Relaxed structures: Mn3Fe3Ge2

In Mn3Fe3Ge2, every Fe atom was replaced by Co or Ni. Each began in the structure of Mn3Fe3Ge2, and the atoms and the lattice relaxed within its symmetry.

Mn3Fe3Ge2 (R-3m), spin-polarized, relaxed in PBEsol (VASP) (doubtful):
{"group": "R-3m", "cell": {"a": 3.99, "c": 19.557}, "sites": [["Fe", "3b", 0, 0, 0.5], ["Fe", "6c", 0, 0, 0.1241], ["Ge", "6c", 0, 0, 0.2487], ["Mn", "3a", 0, 0, 0], ["Mn", "6c", 0, 0, 0.3745]]}

Mn3Ni3Ge2 (R-3m), spin-polarized, relaxed in PBEsol (VASP):
{"group": "R-3m", "cell": {"a": 3.994, "c": 19.648}, "sites": [["Ge", "6c", 0, 0, 0.2469], ["Mn", "3a", 0, 0, 0], ["Mn", "6c", 0, 0, 0.3719], ["Ni", "3b", 0, 0, 0.5], ["Ni", "6c", 0, 0, 0.1223]]}
